Relaxed structures: Zn5S3SeTe

In Zn5S3SeTe, every Zn atom was replaced by Mg, Cd or Hg. Each began in the structure of Zn5S3SeTe, and the atoms and the lattice relaxed within its symmetry.

Zn5S3SeTe (Imm2), relaxed in rSCAN (VASP):
{"group": "Imm2", "cell": {"a": 3.966, "b": 3.968, "c": 27.722}, "sites": [["S", "2b", 0, 0.5, 0.1438], ["S", "2b", 0, 0.5, 0.5516], ["S", "2b", 0, 0.5, 0.9595], ["Se", "2b", 0, 0.5, 0.7418], ["Te", "2b", 0, 0.5, 0.3533], ["Zn", "2a", 0, 0, 0.0976], ["Zn", "2a", 0, 0, 0.2936], ["Zn", "2a", 0, 0, 0.5057], ["Zn", "2a", 0, 0, 0.69], ["Zn", "2a", 0, 0, 0.9131]]}

Hg5S3SeTe (Imm2), relaxed in rSCAN (VASP):
{"group": "Imm2", "cell": {"a": 4.351, "b": 4.351, "c": 30.218}, "sites": [["Hg", "2a", 0, 0, 0.0882], ["Hg", "2a", 0, 0, 0.3095], ["Hg", "2a", 0, 0, 0.4946], ["Hg", "2a", 0, 0, 0.7057], ["Hg", "2a", 0, 0, 0.9022], ["S", "2b", 0, 0.5, 0.3558], ["S", "2b", 0, 0.5, 0.5411], ["S", "2b", 0, 0.5, 0.9484], ["Se", "2b", 0, 0.5, 0.7577], ["Te", "2b", 0, 0.5, 0.1469]]}
